Relaxed structures: BaZrO3

In BaZrO3, one Zr atom in 6 was replaced by Sc, Sb or La. All runs used one cell of 30 atoms, in which the atoms and the lattice relaxed.

Sc substituting for Zr in BaZrO3 (I4/mcm), 1 in 6, spin-polarized, relaxed in PBE:
{"group": "I4/m", "cell": {"a": 5.974, "c": 25.376}, "sites": [["Ba", "4d", 0, 0.5, 0.25], ["Ba", "8g", 0, 0.5, 0.0808], ["O", "4e", 0, 0, 0.084], ["O", "4e", 0, 0, 0.25], ["O", "4e", 0, 0, 0.4162], ["O", "8h", 0.2478, 0.2497, 0.5], ["O", "16i", 0.2467, 0.7471, 0.3328], ["Sc", "2a", 0, 0, 0], ["Zr", "2b", 0, 0, 0.5], ["Zr", "4e", 0, 0, 0.1652], ["Zr", "4e", 0, 0, 0.3331]]}

Sc substituting for Zr in BaZrO3 (I4/mcm), 1 in 6, spin-polarized, relaxed in r2SCAN:
{"group": "I4/m", "cell": {"a": 5.943, "c": 25.231}, "sites": [["Ba", "4d", 0, 0.5, 0.25], ["Ba", "8g", 0, 0.5, 0.0809], ["O", "4e", 0, 0, 0.0839], ["O", "4e", 0, 0, 0.25], ["O", "4e", 0, 0, 0.4163], ["O", "8h", 0.2488, 0.2489, 0.5], ["O", "16i", 0.2495, 0.7499, 0.3328], ["Sc", "2a", 0, 0, 0], ["Zr", "2b", 0, 0, 0.5], ["Zr", "4e", 0, 0, 0.1653], ["Zr", "4e", 0, 0, 0.3331]]}

Sb substituting for Zr in BaZrO3 (I4/mcm), 1 in 6, spin-polarized, relaxed in PBE:
{"group": "I4/m", "cell": {"a": 5.978, "c": 25.489}, "sites": [["Ba", "4d", 0, 0.5, 0.25], ["Ba", "8g", 0, 0.5, 0.0842], ["O", "4e", 0, 0, 0.0849], ["O", "4e", 0, 0, 0.25], ["O", "4e", 0, 0, 0.4164], ["O", "8h", 0.2158, 0.7227, 0.5], ["O", "16i", 0.2322, 0.2674, 0.3328], ["Sb", "2a", 0, 0, 0], ["Zr", "2b", 0, 0, 0.5], ["Zr", "4e", 0, 0, 0.1675], ["Zr", "4e", 0, 0, 0.3334]]}

Sb substituting for Zr in BaZrO3 (I4/mcm), 1 in 6, spin-polarized, relaxed in r2SCAN:
{"group": "I4/m", "cell": {"a": 5.949, "c": 25.307}, "sites": [["Ba", "4d", 0, 0.5, 0.25], ["Ba", "8g", 0, 0.5, 0.0839], ["O", "4e", 0, 0, 0.0844], ["O", "4e", 0, 0, 0.25], ["O", "4e", 0, 0, 0.4165], ["O", "8h", 0.2256, 0.7303, 0.5], ["O", "16i", 0.2386, 0.2612, 0.333], ["Sb", "2a", 0, 0, 0], ["Zr", "2b", 0, 0, 0.5], ["Zr", "4e", 0, 0, 0.1673], ["Zr", "4e", 0, 0, 0.3333]]}

La substituting for Zr in BaZrO3 (I4/mcm), 1 in 6, spin-polarized, relaxed in PBE:
{"group": "I4/m", "cell": {"a": 6.024, "c": 25.966}, "sites": [["Ba", "4d", 0, 0.5, 0.25], ["Ba", "8g", 0, 0.5, 0.0889], ["La", "2a", 0, 0, 0], ["O", "4e", 0, 0, 0.0907], ["O", "4e", 0, 0, 0.2512], ["O", "4e", 0, 0, 0.415], ["O", "8h", 0.1642, 0.302, 0.5], ["O", "16i", 0.2344, 0.7359, 0.331], ["Zr", "2b", 0, 0, 0.5], ["Zr", "4e", 0, 0, 0.1694], ["Zr", "4e", 0, 0, 0.3326]]}

La substituting for Zr in BaZrO3 (I4/mcm), 1 in 6, spin-polarized, relaxed in r2SCAN:
{"group": "I4/m", "cell": {"a": 5.99, "c": 25.846}, "sites": [["Ba", "4d", 0, 0.5, 0.25], ["Ba", "8g", 0, 0.5, 0.0895], ["La", "2a", 0, 0, 0], ["O", "4e", 0, 0, 0.0907], ["O", "4e", 0, 0, 0.2512], ["O", "4e", 0, 0, 0.4153], ["O", "8h", 0.1644, 0.302, 0.5], ["O", "16i", 0.238, 0.7394, 0.3311], ["Zr", "2b", 0, 0, 0.5], ["Zr", "4e", 0, 0, 0.1696], ["Zr", "4e", 0, 0, 0.3324]]}
